Relaxed structures: Fe3Al2Si3

In Fe3Al2Si3, one Si atom in 12 (11-fold site) was replaced by S or Se. All runs used one cell of 32 atoms, in which the atoms and the lattice relaxed.

S substituting for Si (11-fold site) in Fe3Al2Si3 (P-1), 1 in 12, spin-polarized, relaxed in r2SCAN:
32
Lattice="-3.3619 -6.1911 0.0811 2.4584 -1.9503 6.7863 -5.7817 6.1874 0.0411" pbc="T T T"
Fe -3.233 -4.364 0.403
Al -2.402 -2.132 0.388
Fe -4.471 1.848 0.43
Al -6.93 -2.168 0.535
Si -1.17 -0.074 0.823
Si -5.618 -0.099 0.852
Fe -3.413 -0.285 1.632
Fe -7.999 -0.33 1.661
Al -4.463 -2.772 1.939
Al -5.708 3.448 1.895
Si -2.115 -4.334 2.411
Si -3.322 1.879 2.412
Fe -5.609 0.994 2.872
Fe -1.073 1.003 2.853
Si -6.77 -1.153 3.279
Si -2.196 -1.182 3.266
Si -4.478 -0.762 3.647
Si 0.094 -0.79 3.601
Fe -1.017 -2.953 4.006
Fe -5.638 -2.907 4.101
Si -3.345 -3.818 4.503
Si -4.561 2.378 4.471
Al -1.016 -5.344 4.967
Al -2.187 0.797 4.988
Fe 1.353 -1.665 5.235
Fe -3.302 -1.648 5.283
Si -1.05 -1.885 6.06
S -5.646 -1.89 6.222
Al -4.301 0.183 6.441
Al 0.283 0.154 6.415
Fe -2.241 -3.817 6.489
Fe -3.419 2.424 6.456

S substituting for Si (11-fold site) in Fe3Al2Si3 (P-1), 1 in 12, spin-polarized, relaxed in PBEsol:
32
Lattice="-3.3754 -6.1823 0.075 2.4614 -1.9373 6.7711 -5.769 6.1591 0.0377" pbc="T T T"
Fe -3.244 -4.365 0.405
Al -2.402 -2.141 0.391
Fe -4.459 1.837 0.426
Al -6.945 -2.16 0.498
Si -5.625 -0.099 0.849
Si -1.167 -0.076 0.828
Fe -8.008 -0.324 1.64
Fe -3.414 -0.293 1.621
Al -4.471 -2.751 1.942
Al -5.684 3.43 1.894
Si -2.113 -4.327 2.399
Si -3.307 1.866 2.402
Fe -1.065 1.012 2.843
Fe -5.603 0.994 2.868
Si -6.76 -1.175 3.239
Si -2.194 -1.2 3.23
Si 0.098 -0.763 3.604
Si -4.472 -0.744 3.672
Fe -1.027 -2.953 3.987
Fe -5.642 -2.912 4.107
Si -3.36 -3.811 4.493
Si -4.571 2.361 4.464
Al -1.024 -5.349 4.949
Al -2.189 0.777 4.964
Fe 1.353 -1.656 5.221
Fe -3.25 -1.655 5.256
Si -1.031 -1.88 6.034
S -5.695 -1.917 6.169
Al -4.293 0.143 6.43
Al 0.291 0.163 6.412
Fe -3.417 2.407 6.436
Fe -2.238 -3.805 6.469

S substituting for Si (11-fold site) in Fe3Al2Si3 (P-1), 1 in 12, spin-polarized, relaxed in r2SCAN+rVV10:
32
Lattice="-3.3557 -6.1786 0.0796 2.4547 -1.9453 6.7732 -5.7719 6.1754 0.0417" pbc="T T T"
Fe -3.227 -4.356 0.4
Al -2.397 -2.128 0.384
Fe -4.464 1.845 0.43
Al -6.919 -2.163 0.528
Si -1.167 -0.075 0.822
Si -5.61 -0.1 0.851
Fe -3.408 -0.284 1.628
Fe -7.984 -0.328 1.656
Al -4.454 -2.762 1.937
Al -5.696 3.444 1.894
Si -2.11 -4.323 2.404
Si -3.315 1.878 2.407
Fe -1.072 1.004 2.846
Fe -5.6 0.994 2.864
Si -6.758 -1.154 3.269
Si -2.192 -1.184 3.256
Si -4.47 -0.755 3.644
Si 0.093 -0.783 3.597
Fe -1.014 -2.948 3.999
Fe -5.626 -2.9 4.097
Si -3.34 -3.811 4.494
Si -4.554 2.372 4.464
Al -1.015 -5.336 4.955
Al -2.184 0.793 4.977
Fe 1.351 -1.661 5.226
Fe -3.296 -1.643 5.274
Si -1.046 -1.879 6.047
S -5.634 -1.885 6.207
Al -4.293 0.183 6.432
Al 0.283 0.155 6.406
Fe -3.412 2.42 6.443
Fe -2.235 -3.809 6.476

Se substituting for Si (11-fold site) in Fe3Al2Si3 (P-1), 1 in 12, spin-polarized, relaxed in r2SCAN:
32
Lattice="-3.3803 -6.224 0.0897 2.4593 -1.9627 6.8163 -5.7928 6.2088 0.0392" pbc="T T T"
Fe -3.266 -4.36 0.428
Al -2.419 -2.132 0.402
Fe -4.482 1.848 0.434
Al -6.95 -2.211 0.62
Si -1.172 -0.066 0.825
Si -5.627 -0.108 0.857
Fe -3.421 -0.288 1.636
Fe -8.036 -0.347 1.715
Al -4.478 -2.801 1.94
Al -5.741 3.447 1.914
Si -2.136 -4.362 2.431
Si -3.337 1.868 2.418
Fe -5.635 0.979 2.892
Fe -1.075 0.997 2.87
Si -6.798 -1.168 3.317
Si -2.2 -1.183 3.278
Si -4.485 -0.782 3.636
Si 0.083 -0.8 3.617
Fe -1.039 -2.975 4.026
Fe -5.659 -2.953 4.067
Si -3.357 -3.844 4.525
Si -4.58 2.374 4.49
Al -1.03 -5.364 5.003
Al -2.184 0.797 5.015
Fe -3.303 -1.65 5.294
Fe 1.31 -1.686 5.252
Si -1.061 -1.901 6.09
Se -5.598 -1.91 6.213
Al 0.271 0.157 6.422
Fe -2.266 -3.839 6.523
Al -4.297 0.217 6.477
Fe -3.452 2.398 6.497

Se substituting for Si (11-fold site) in Fe3Al2Si3 (P-1), 1 in 12, spin-polarized, relaxed in PBEsol:
32
Lattice="-3.3856 -6.216 0.078 2.4635 -1.9478 6.8046 -5.7727 6.185 0.035" pbc="T T T"
Fe -3.262 -4.36 0.426
Al -2.416 -2.134 0.393
Fe -4.467 1.836 0.426
Al -6.949 -2.208 0.58
Si -1.16 -0.068 0.827
Si -5.626 -0.108 0.859
Fe -3.415 -0.295 1.621
Fe -8.026 -0.339 1.691
Al -4.471 -2.779 1.936
Al -5.71 3.439 1.915
Si -2.125 -4.354 2.417
Si -3.319 1.855 2.404
Fe -5.621 0.986 2.886
Fe -1.064 1.003 2.86
Si -2.195 -1.201 3.241
Si -6.777 -1.19 3.277
Si -4.471 -0.755 3.649
Si 0.089 -0.772 3.628
Fe -1.048 -2.969 4.012
Fe -5.652 -2.966 4.051
Si -3.366 -3.837 4.513
Si -4.574 2.365 4.479
Al -1.031 -5.368 4.983
Al -2.18 0.784 4.992
Fe 1.318 -1.675 5.239
Fe -3.278 -1.659 5.276
Si -1.046 -1.893 6.062
Se -5.596 -1.924 6.159
Al 0.286 0.162 6.425
Fe -2.257 -3.824 6.501
Al -4.275 0.197 6.476
Fe -3.432 2.391 6.477

Se substituting for Si (11-fold site) in Fe3Al2Si3 (P-1), 1 in 12, spin-polarized, relaxed in r2SCAN+rVV10:
32
Lattice="-3.3739 -6.2121 0.0876 2.4553 -1.9572 6.803 -5.7807 6.1964 0.0395" pbc="T T T"
Fe -3.259 -4.351 0.425
Al -2.415 -2.128 0.398
Fe -4.474 1.844 0.433
Al -6.937 -2.207 0.612
Si -1.169 -0.066 0.824
Si -5.619 -0.108 0.856
Fe -3.416 -0.287 1.631
Fe -8.019 -0.346 1.709
Al -4.468 -2.792 1.937
Al -5.727 3.443 1.912
Si -2.13 -4.351 2.424
Si -3.329 1.866 2.412
Fe -5.624 0.979 2.883
Fe -1.073 0.998 2.862
Si -6.784 -1.17 3.306
Si -2.196 -1.185 3.267
Si -4.476 -0.774 3.633
Si 0.083 -0.793 3.613
Fe -1.035 -2.97 4.02
Fe -5.646 -2.948 4.063
Si -3.351 -3.837 4.515
Si -4.57 2.368 4.482
Al -1.029 -5.355 4.99
Al -2.18 0.794 5.003
Fe 1.309 -1.682 5.242
Fe -3.297 -1.647 5.285
Si -1.057 -1.896 6.076
Se -5.585 -1.905 6.198
Al 0.272 0.158 6.412
Fe -2.26 -3.83 6.509
Al -4.287 0.217 6.466
Fe -3.442 2.395 6.483
